Relaxed structures: In5Sc3N8

Biaxial strain was applied to In5Sc3N8 in the (010) plane. Positive strain is tensile. Indices refer to the conventional cell of the ordered crystal (Cmm2). On the cubic axes of the simpler crystal in which Sc and In aren't told apart, (010) is of the type {110}. The atoms and the rest of the lattice relaxed, so that the only stress is the imposed one.

In5Sc3N8 (Cmm2), -1.5% biaxial strain in the (010) plane, relaxed in PBEsol (VASP):
{"group": "Cmm2", "cell": {"a": 6.891, "b": 7.099, "c": 9.656}, "sites": [["In", "2a", 0, 0, 0.5037], ["In", "2a", 0, 0, 0.9913], ["In", "2b", 0, 0.5, 0.5044], ["In", "4c", 0.25, 0.25, 0.246], ["N", "4d", 0.2449, 0.5, 0.12], ["N", "4d", 0.2494, 0, 0.6368], ["N", "4e", 0, 0.2501, 0.3778], ["N", "4e", 0, 0.2578, 0.8717], ["Sc", "2b", 0, 0.5, 0.9945], ["Sc", "4c", 0.25, 0.25, 0.7507]]}

In5Sc3N8 (Cmm2), -0.75% biaxial strain in the (010) plane, relaxed in PBEsol (VASP):
{"group": "Cmm2", "cell": {"a": 6.943, "b": 7.048, "c": 9.73}, "sites": [["In", "2a", 0, 0, 0.5043], ["In", "2a", 0, 0, 0.9925], ["In", "2b", 0, 0.5, 0.5049], ["In", "4c", 0.25, 0.25, 0.2469], ["N", "4d", 0.2449, 0.5, 0.1193], ["N", "4d", 0.2494, 0, 0.6359], ["N", "4e", 0, 0.2501, 0.3771], ["N", "4e", 0, 0.2581, 0.871], ["Sc", "2b", 0, 0.5, 0.9953], ["Sc", "4c", 0.25, 0.25, 0.7514]]}

In5Sc3N8 (Cmm2), +0.75% biaxial strain in the (010) plane, relaxed in PBEsol (VASP):
{"group": "Cmm2", "cell": {"a": 6.955, "b": 7.048, "c": 9.877}, "sites": [["In", "2a", 0, 0, 0.0054], ["In", "2a", 0, 0, 0.4946], ["In", "2b", 0, 0.5, 0.494], ["In", "4c", 0.25, 0.25, 0.7516], ["N", "4d", 0.2414, 0.5, 0.1304], ["N", "4d", 0.2498, 0.5, 0.6242], ["N", "4e", 0, 0.2493, 0.3657], ["N", "4e", 0, 0.2551, 0.8818], ["Sc", "2b", 0, 0.5, 0.0035], ["Sc", "4c", 0.25, 0.25, 0.2475]]}

In5Sc3N8 (Cmm2), +1.5% biaxial strain in the (010) plane, relaxed in PBEsol (VASP):
{"group": "Cmm2", "cell": {"a": 6.913, "b": 7.1, "c": 9.95}, "sites": [["In", "2a", 0, 0, 0.0045], ["In", "2a", 0, 0, 0.4941], ["In", "2b", 0, 0.5, 0.4936], ["In", "4c", 0.25, 0.25, 0.751], ["N", "4d", 0.2412, 0.5, 0.1309], ["N", "4d", 0.2499, 0.5, 0.6248], ["N", "4e", 0, 0.2493, 0.3663], ["N", "4e", 0, 0.2551, 0.8823], ["Sc", "2b", 0, 0.5, 0.003], ["Sc", "4c", 0.25, 0.25, 0.247]]}

In5Sc3N8 (Cmm2), +1.5% biaxial strain in the (010) plane, other dimensions held, relaxed in PBEsol (VASP):
{"group": "Cmm2", "cell": {"a": 7.0, "b": 7.1, "c": 9.95}, "sites": [["In", "2a", 0, 0, 0.0052], ["In", "2a", 0, 0, 0.4946], ["In", "2b", 0, 0.5, 0.4941], ["In", "4c", 0.25, 0.25, 0.7516], ["N", "4d", 0.2414, 0.5, 0.1304], ["N", "4d", 0.2499, 0.5, 0.6243], ["N", "4e", 0, 0.2494, 0.3656], ["N", "4e", 0, 0.2553, 0.8819], ["Sc", "2b", 0, 0.5, 0.0036], ["Sc", "4c", 0.25, 0.25, 0.2475]]}
